Tetragonal Ag2MnGeSe4 from first principles

Ag2MnGeSe4 was built from Ag2FeGeTe4 (I-42m; itself made from Tl2MnGeTe4 by substitution) by replacing Fe by Mn, then replacing Te by Se.

Method
Structure relaxed by PBEsol in the program VASP. Relaxed separately: the machine-learned potential PET-OMat-S.

Computing times, on virtual CPUs of a shared server
Method | k-points | One run
PBEsol (VASP) | 7×7×7 | 3.9 min on 2 CPUs
PET-OMat-S | n/a | under 1 s on 1 CPU
One run is the wall time to compute the 8-atom cell from scratch, at fixed geometry with those k-points, plus any analysis of its bands, orbitals and charges, which differs between methods.

A machine-learned potential finds that this structure, once disturbed, distorts and gains at least 84 meV per atom. The density of states is a broadened average over interpolated bands, and can be 20% or more from the value at the Fermi level itself. The orbitals' densities at the program's own Fermi level add up to more than the PBEsol density of states. Two such values in three are over 10% too low, and some by half. The formation energy's elemental references include antiferromagnetic fcc Mn. Bulk Ag2MnGeSe4 was computed with parallel spins. At its relaxed geometry under PBEsol, one antiparallel start ends about 65 meV per magnetic atom lower, so the moment, gap and stability given are not the ground state's.

Structure
The crystal is tetragonal (I-42m). Its primitive cell in fractional coordinates:
a, b, c = 6.016, 6.016, 6.016 Å; α, β, γ = 105.62°, 105.62°, 117.49°
Mn 0.5 0.5 0
Ge 0 0 0
Ag 0 0.5 0.5
Ag 0.5 0 0.5
Se 0.954 0.954 0.3686
Se 0.5854 0.5854 0.6314
Se 0.046 0.4146 0
Se 0.4146 0.046 0

Properties
Method | Formation energy (eV/atom) | Spin moment per atom (μB) | Volume per atom (Å³) | Density of states at E_F (states/eV per atom)
PBEsol | −0.058 | 0.62 | 20.64 | 0.03
PET-OMat-S | −0.123 | n/a | 22.38 | n/a

It has no band gap in PBEsol, and the states at the Fermi level are mainly Se p and Mn d.

Stability
At 0 K, PET-OMat-S finds it unstable, with imaginary vibration at the zone centre (down to 53i cm⁻¹).